Monoclinic TiIr3O8 from first principles

The starting structure is that of IrO2 (P4_2/mnm), with 1/4 of the Ir replaced by Ti in one ordered arrangement.

VASP relaxed the cell in LDA, with PBE PAW potentials (O, Ti_sv, Ir), a 520 eV cutoff, Gaussian smearing of 0.1 eV. A copy was also relaxed with the machine-learned potential SevenNet-0.

Computing times, on virtual CPUs of a shared server
Method | k-points | One run
LDA (VASP) | 7×10×4 | 2.9 min on 4 CPUs
r2SCAN (VASP) | 7×10×4 | 4.9 min on 8 CPUs
SevenNet-0 | n/a | under 1 s on 1 CPU
One run is the wall time to compute the 12-atom cell from scratch, at fixed geometry with those k-points, plus any analysis of its bands, orbitals and charges, which differs between methods.

The density of states is a broadened average over interpolated bands, and can be 20% or more from the value at the Fermi level itself. The k-mesh alone can make changes of about 3% in the density of states, so its trend here is hardly resolved.

The crystal is monoclinic (P2/m). Its primitive cell in JSON:
{"lattice_angstrom": [[0.0009, 0.0, 4.4758], [0.0, -3.108, 0.0], [8.9728, 0.0, 0.0]], "species": ["O", "O", "O", "O", "O", "O", "O", "O", "Ti", "Ir", "Ir", "Ir"], "fractional": [[0.3057, 0.0, 0.6548], [0.8078, 0.5, 0.5952], [0.6935, 0.0, 0.8471], [0.1918, 0.5, 0.9043], [0.3065, 0.0, 0.1529], [0.8082, 0.5, 0.0957], [0.6943, 0.0, 0.3452], [0.1922, 0.5, 0.4048], [0.0, 0.0, 0.5], [0.5018, 0.5, 0.7518], [0.0, 0.0, 0.0], [0.4982, 0.5, 0.2482]]}

At 0 K, SevenNet-0 finds it unstable, with imaginary vibration at the zone centre (down to 165i cm⁻¹).

Formation energy (eV/atom): LDA gives −1.729, SevenNet-0 gives −1.326
Volume per atom (Å³): LDA gives 10.40, SevenNet-0 gives 11.01
Bulk modulus (GPa): SevenNet-0 gives 241
Density of states within 0.4 eV of E_F (states/eV per atom): LDA gives 0.40

It has no band gap in LDA, and the states at the Fermi level are mainly Ir d and O p.